Relaxed structures: Ta2VSi6

Films of Ta2VSi6 with (001) faces were cut to different thicknesses. Each has the bulk's composition, and bare surfaces. Indices refer to the conventional cell of the ordered crystal (C222). On the hexagonal axes of the simpler crystal in which V and Ta aren't told apart, (001) is of the type {0001}. The in-plane lattice was held at the bulk's, and all atoms relaxed.

The (001) surface of Ta2VSi6 (C222), 6.5 Å film, relaxed in PBEsol (VASP):
9
Lattice="4.7114 0.0001 0 -2.3156 4.0567 0 0 0 17.3585" pbc="T T F"
Si 3.525 0.73 6.498
Si -1.129 3.327 6.498
Ta 1.198 2.028 6.57
Si 1.124 0.641 8.679
V -1.158 2.028 8.679
Si 1.272 3.415 8.679
Ta 2.356 0 10.789
Si -0.025 1.393 10.861
Si 2.421 2.664 10.861

The (001) surface of Ta2VSi6 (C222), 13.0 Å film, relaxed in PBEsol (VASP):
18
Lattice="4.7114 0.0001 0 -2.3156 4.0567 0 0 0 23.8396" pbc="T T F"
Si 3.531 0.742 6.501
Si -1.135 3.315 6.501
Ta 1.198 2.028 6.553
Si 1.122 0.649 8.655
V -1.158 2.028 8.709
Si 1.274 3.408 8.655
Ta 2.356 0 10.846
Si -0.005 1.31 10.794
Si 2.401 2.747 10.794
Si 3.586 0.67 13.045
Ta 1.198 2.028 12.994
Si -1.191 3.386 13.045
V -1.158 2.028 15.13
Si 1.129 0.636 15.185
Si 1.267 3.421 15.185
Ta 2.356 0 17.286
Si -0.039 1.394 17.338
Si 2.434 2.663 17.338

The (001) surface of Ta2VSi6 (C222), 19.4 Å film, relaxed in PBEsol (VASP):
27
Lattice="4.7114 0.0001 0 -2.3156 4.0567 0 0 0 30.3206" pbc="T T F"
Si 3.532 0.742 6.501
Ta 1.198 2.028 6.549
Si -1.136 3.315 6.501
Si 1.122 0.651 8.651
V -1.158 2.028 8.709
Si 1.274 3.406 8.651
Ta 2.356 0 10.844
Si -0.002 1.307 10.787
Si 2.398 2.75 10.787
Si 3.593 0.681 13.039
Ta 1.198 2.028 12.982
Si -1.197 3.376 13.039
Si 1.13 0.645 15.16
V -1.158 2.028 15.16
Si 1.266 3.412 15.16
Ta 2.356 0 17.338
Si -0.017 1.31 17.282
Si 2.413 2.747 17.282
Si 3.587 0.667 19.534
Ta 1.198 2.028 19.476
Si -1.191 3.39 19.534
V -1.158 2.028 21.612
Si 1.131 0.635 21.669
Si 1.265 3.422 21.669
Ta 2.356 0 23.772
Si -0.039 1.393 23.82
Si 2.435 2.664 23.82
